Relaxed structures: Ca2CdIBr5

A uniaxial stress strained Ca2CdIBr5 along [010]. Positive strain is tensile. Indices refer to the conventional cell of the ordered crystal (Cm). The atoms and the rest of the lattice relaxed, so that the only stress is the imposed one.

Ca2CdIBr5 (Cm), relaxed in vdW-DF-C09 (SIESTA):
{"group": "Cm", "cell": {"a": 14.071, "b": 4.128, "c": 9.534, "beta": 101.72}, "sites": [["Br", "2a", 0.0184, 0, 0.3068], ["Br", "2a", 0.1329, 0.5, 0.0237], ["Br", "2a", 0.2012, 0.5, 0.6392], ["Br", "2a", 0.3059, 0, 0.352], ["Br", "2a", 0.4907, 0.5, 0.7038], ["Ca", "2a", 0.1613, 0.5, 0.3324], ["Ca", "2a", 0.3461, 0, 0.6571], ["Cd", "2a", 0.4964, 0.5, 0.0037], ["I", "2a", 0.3472, 0, 0.9813]]}

Ca2CdIBr5 (Cm), -1.2% uniaxial strain along [010], relaxed in r2SCAN+D3(BJ) (our DFT code):
{"group": "Cm", "cell": {"a": 14.715, "b": 4.134, "c": 9.857, "beta": 102.96}, "sites": [["Br", "2a", 0.0277, 0, 0.2989], ["Br", "2a", 0.1297, 0.5, 0.0262], ["Br", "2a", 0.1996, 0.5, 0.6297], ["Br", "2a", 0.3065, 0, 0.3613], ["Br", "2a", 0.4798, 0.5, 0.709], ["Ca", "2a", 0.166, 0.5, 0.3291], ["Ca", "2a", 0.3398, 0, 0.6606], ["Cd", "2a", 0.4979, 0.5, 0.003], ["I", "2a", 0.3532, 0, 0.9821]]}

Ca2CdIBr5 (Cm), -1.2% uniaxial strain along [010], relaxed in rVV10 (our DFT code):
{"group": "Cm", "cell": {"a": 14.589, "b": 4.166, "c": 9.823, "beta": 101.85}, "sites": [["Br", "2a", 0.0248, 0, 0.305], ["Br", "2a", 0.1331, 0.5, 0.0258], ["Br", "2a", 0.199, 0.5, 0.6339], ["Br", "2a", 0.3069, 0, 0.3577], ["Br", "2a", 0.4828, 0.5, 0.7029], ["Ca", "2a", 0.1646, 0.5, 0.3313], ["Ca", "2a", 0.3412, 0, 0.6585], ["Cd", "2a", 0.4976, 0.5, 0.0028], ["I", "2a", 0.35, 0, 0.9821]]}

Ca2CdIBr5 (Cm), -1.2% uniaxial strain along [010], relaxed in HSE06+D3(BJ) (our DFT code):
{"group": "Cm", "cell": {"a": 14.393, "b": 4.105, "c": 9.664, "beta": 101.76}, "sites": [["Br", "2a", 0.0244, 0, 0.3019], ["Br", "2a", 0.1316, 0.5, 0.0243], ["Br", "2a", 0.1986, 0.5, 0.6341], ["Br", "2a", 0.307, 0, 0.3582], ["Br", "2a", 0.4829, 0.5, 0.7053], ["Ca", "2a", 0.1646, 0.5, 0.3303], ["Ca", "2a", 0.341, 0, 0.66], ["Cd", "2a", 0.4982, 0.5, 0.0023], ["I", "2a", 0.3518, 0, 0.9836]]}

Ca2CdIBr5 (Cm), -1.2% uniaxial strain along [010], relaxed in vdW-DF-C09 (SIESTA):
{"group": "Cm", "cell": {"a": 14.185, "b": 4.078, "c": 9.529, "beta": 101.55}, "sites": [["Br", "2a", 0.0181, 0, 0.3071], ["Br", "2a", 0.1333, 0.5, 0.0237], ["Br", "2a", 0.2009, 0.5, 0.6401], ["Br", "2a", 0.3055, 0, 0.3516], ["Br", "2a", 0.4903, 0.5, 0.7027], ["Ca", "2a", 0.1609, 0.5, 0.333], ["Ca", "2a", 0.3458, 0, 0.6568], ["Cd", "2a", 0.4971, 0.5, 0.0034], ["I", "2a", 0.348, 0, 0.9817]]}

Ca2CdIBr5 (Cm), +1.2% uniaxial strain along [010], relaxed in r2SCAN+D3(BJ) (our DFT code):
{"group": "Cm", "cell": {"a": 14.528, "b": 4.235, "c": 9.866, "beta": 103.27}, "sites": [["Br", "2a", 0.0284, 0, 0.2973], ["Br", "2a", 0.1293, 0.5, 0.0265], ["Br", "2a", 0.1996, 0.5, 0.6281], ["Br", "2a", 0.3071, 0, 0.3627], ["Br", "2a", 0.4797, 0.5, 0.7111], ["Ca", "2a", 0.1667, 0.5, 0.3281], ["Ca", "2a", 0.3396, 0, 0.6614], ["Cd", "2a", 0.4972, 0.5, 0.0032], ["I", "2a", 0.3523, 0, 0.9817]]}

Ca2CdIBr5 (Cm), +1.2% uniaxial strain along [010], relaxed in rVV10 (our DFT code):
{"group": "Cm", "cell": {"a": 14.389, "b": 4.267, "c": 9.827, "beta": 102.14}, "sites": [["Br", "2a", 0.0253, 0, 0.3036], ["Br", "2a", 0.1327, 0.5, 0.0261], ["Br", "2a", 0.1992, 0.5, 0.6326], ["Br", "2a", 0.3074, 0, 0.3588], ["Br", "2a", 0.4829, 0.5, 0.7048], ["Ca", "2a", 0.1651, 0.5, 0.3304], ["Ca", "2a", 0.3413, 0, 0.6591], ["Cd", "2a", 0.4969, 0.5, 0.0031], ["I", "2a", 0.3491, 0, 0.9816]]}

Ca2CdIBr5 (Cm), +1.2% uniaxial strain along [010], relaxed in HSE06+D3(BJ) (our DFT code):
{"group": "Cm", "cell": {"a": 14.192, "b": 4.205, "c": 9.678, "beta": 102.08}, "sites": [["Br", "2a", 0.0253, 0, 0.3003], ["Br", "2a", 0.1311, 0.5, 0.0245], ["Br", "2a", 0.1985, 0.5, 0.6322], ["Br", "2a", 0.308, 0, 0.3597], ["Br", "2a", 0.4828, 0.5, 0.7075], ["Ca", "2a", 0.1655, 0.5, 0.3291], ["Ca", "2a", 0.3408, 0, 0.6608], ["Cd", "2a", 0.4973, 0.5, 0.0027], ["I", "2a", 0.3507, 0, 0.9831]]}

Ca2CdIBr5 (Cm), +1.2% uniaxial strain along [010], relaxed in vdW-DF-C09 (SIESTA):
{"group": "Cm", "cell": {"a": 13.963, "b": 4.177, "c": 9.536, "beta": 101.89}, "sites": [["Br", "2a", 0.0187, 0, 0.3065], ["Br", "2a", 0.1324, 0.5, 0.0236], ["Br", "2a", 0.2014, 0.5, 0.6385], ["Br", "2a", 0.3062, 0, 0.3524], ["Br", "2a", 0.491, 0.5, 0.7048], ["Ca", "2a", 0.1616, 0.5, 0.3318], ["Ca", "2a", 0.3464, 0, 0.6574], ["Cd", "2a", 0.4958, 0.5, 0.004], ["I", "2a", 0.3465, 0, 0.981]]}

Ca2CdIBr5 (Cm), +2.4% uniaxial strain along [010], relaxed in r2SCAN+D3(BJ) (our DFT code):
{"group": "Cm", "cell": {"a": 14.435, "b": 4.285, "c": 9.871, "beta": 103.44}, "sites": [["Br", "2a", 0.0288, 0, 0.2964], ["Br", "2a", 0.1292, 0.5, 0.0266], ["Br", "2a", 0.1995, 0.5, 0.6272], ["Br", "2a", 0.3076, 0, 0.3634], ["Br", "2a", 0.4797, 0.5, 0.7123], ["Ca", "2a", 0.1671, 0.5, 0.3276], ["Ca", "2a", 0.3395, 0, 0.6618], ["Cd", "2a", 0.4968, 0.5, 0.0033], ["I", "2a", 0.3517, 0, 0.9814]]}

Ca2CdIBr5 (Cm), +2.4% uniaxial strain along [010], relaxed in rVV10 (our DFT code):
{"group": "Cm", "cell": {"a": 14.283, "b": 4.318, "c": 9.831, "beta": 102.3}, "sites": [["Br", "2a", 0.0256, 0, 0.3028], ["Br", "2a", 0.1326, 0.5, 0.0263], ["Br", "2a", 0.1991, 0.5, 0.6317], ["Br", "2a", 0.3079, 0, 0.3595], ["Br", "2a", 0.4831, 0.5, 0.706], ["Ca", "2a", 0.1655, 0.5, 0.3299], ["Ca", "2a", 0.3413, 0, 0.6595], ["Cd", "2a", 0.4964, 0.5, 0.0032], ["I", "2a", 0.3484, 0, 0.9813]]}

Ca2CdIBr5 (Cm), +2.4% uniaxial strain along [010], relaxed in HSE06+D3(BJ) (our DFT code):
{"group": "Cm", "cell": {"a": 14.086, "b": 4.255, "c": 9.686, "beta": 102.27}, "sites": [["Br", "2a", 0.0256, 0, 0.2994], ["Br", "2a", 0.1309, 0.5, 0.0246], ["Br", "2a", 0.1983, 0.5, 0.6312], ["Br", "2a", 0.3086, 0, 0.3605], ["Br", "2a", 0.4829, 0.5, 0.7088], ["Ca", "2a", 0.1661, 0.5, 0.3285], ["Ca", "2a", 0.3408, 0, 0.6613], ["Cd", "2a", 0.4968, 0.5, 0.0029], ["I", "2a", 0.35, 0, 0.9828]]}

Ca2CdIBr5 (Cm), +2.4% uniaxial strain along [010], relaxed in vdW-DF-C09 (SIESTA):
{"group": "Cm", "cell": {"a": 13.847, "b": 4.227, "c": 9.545, "beta": 102.15}, "sites": [["Br", "2a", 0.0193, 0, 0.3057], ["Br", "2a", 0.1323, 0.5, 0.0233], ["Br", "2a", 0.2009, 0.5, 0.6373], ["Br", "2a", 0.3072, 0, 0.3537], ["Br", "2a", 0.4909, 0.5, 0.7059], ["Ca", "2a", 0.1624, 0.5, 0.3308], ["Ca", "2a", 0.3461, 0, 0.6583], ["Cd", "2a", 0.4953, 0.5, 0.004], ["I", "2a", 0.3457, 0, 0.9811]]}

Ca2CdIBr5 (Cm), +2.4% uniaxial strain along [010], other dimensions held, relaxed in r2SCAN+D3(BJ) (our DFT code):
{"group": "Cm", "cell": {"a": 14.625, "b": 4.285, "c": 9.858, "beta": 103.1}, "sites": [["Br", "2a", 0.0304, 0, 0.2971], ["Br", "2a", 0.128, 0.5, 0.0254], ["Br", "2a", 0.2008, 0.5, 0.6281], ["Br", "2a", 0.3058, 0, 0.3626], ["Br", "2a", 0.4776, 0.5, 0.7111], ["Ca", "2a", 0.1671, 0.5, 0.3275], ["Ca", "2a", 0.3391, 0, 0.6618], ["Cd", "2a", 0.4973, 0.5, 0.0033], ["I", "2a", 0.3539, 0, 0.9831]]}

Ca2CdIBr5 (Cm), +2.4% uniaxial strain along [010], other dimensions held, relaxed in rVV10 (our DFT code):
{"group": "Cm", "cell": {"a": 14.488, "b": 4.318, "c": 9.825, "beta": 101.99}, "sites": [["Br", "2a", 0.0271, 0, 0.3033], ["Br", "2a", 0.1315, 0.5, 0.0253], ["Br", "2a", 0.2004, 0.5, 0.6325], ["Br", "2a", 0.3062, 0, 0.3588], ["Br", "2a", 0.481, 0.5, 0.7049], ["Ca", "2a", 0.1655, 0.5, 0.3298], ["Ca", "2a", 0.3408, 0, 0.6594], ["Cd", "2a", 0.4969, 0.5, 0.0032], ["I", "2a", 0.3506, 0, 0.9828]]}

Ca2CdIBr5 (Cm), +2.4% uniaxial strain along [010], other dimensions held, relaxed in HSE06+D3(BJ) (our DFT code):
{"group": "Cm", "cell": {"a": 14.292, "b": 4.255, "c": 9.675, "beta": 101.94}, "sites": [["Br", "2a", 0.027, 0, 0.3], ["Br", "2a", 0.1299, 0.5, 0.0236], ["Br", "2a", 0.1997, 0.5, 0.6323], ["Br", "2a", 0.3066, 0, 0.3597], ["Br", "2a", 0.4809, 0.5, 0.7075], ["Ca", "2a", 0.1658, 0.5, 0.3285], ["Ca", "2a", 0.3403, 0, 0.6612], ["Cd", "2a", 0.4974, 0.5, 0.0027], ["I", "2a", 0.3524, 0, 0.9844]]}

Ca2CdIBr5 (Cm), +2.4% uniaxial strain along [010], other dimensions held, relaxed in vdW-DF-C09 (SIESTA):
{"group": "Cm", "cell": {"a": 14.073, "b": 4.227, "c": 9.534, "beta": 101.73}, "sites": [["Br", "2a", 0.0208, 0, 0.3062], ["Br", "2a", 0.1313, 0.5, 0.0225], ["Br", "2a", 0.202, 0.5, 0.6384], ["Br", "2a", 0.3053, 0, 0.3529], ["Br", "2a", 0.4884, 0.5, 0.7043], ["Ca", "2a", 0.1622, 0.5, 0.3311], ["Ca", "2a", 0.3454, 0, 0.658], ["Cd", "2a", 0.4962, 0.5, 0.0039], ["I", "2a", 0.3485, 0, 0.9828]]}
